Relaxed structures: WN

The amount of Bi in WN was varied, by putting it in place of one W atom (site 1 of 2) in cells of 32 and 8 atoms. In each cell the atoms and the lattice relaxed.

Bi substituting for W (site 1 of 2) in WN (P63/mmc), 6.25% Bi, relaxed in PBEsol (VASP):
{"group": "P-6m2", "cell": {"a": 5.743, "c": 11.613}, "sites": [["Bi", "1a", 0, 0, 0], ["N", "2h", "1/3", "2/3", 0.3761], ["N", "2i", "2/3", "1/3", 0.1154], ["N", "6n", 0.1765, 0.353, 0.1392], ["N", "6n", 0.3338, 0.1669, 0.3841], ["W", "1b", 0, 0, 0.5], ["W", "2g", 0, 0, 0.2527], ["W", "3j", 0.0031, 0.5016, 0], ["W", "3k", 0.0025, 0.5013, 0.5], ["W", "6n", 0.5063, 0.0126, 0.2536]]}

Bi substituting for W (site 1 of 2) in WN (P63/mmc), 25% Bi, relaxed in PBEsol (VASP):
8
Lattice="2.9522 -0.0001 0 -1.4762 2.5565 0 0 0 12.8722" pbc="T T T"
N 0.168 1.822 0.77
Bi 0.169 1.821 3.227
N 0.168 1.822 5.684
W 0.168 0.118 6.831
N 1.644 0.97 8.347
W 0.168 0.118 9.663
N 1.644 0.97 10.979
W 0.168 0.118 12.496
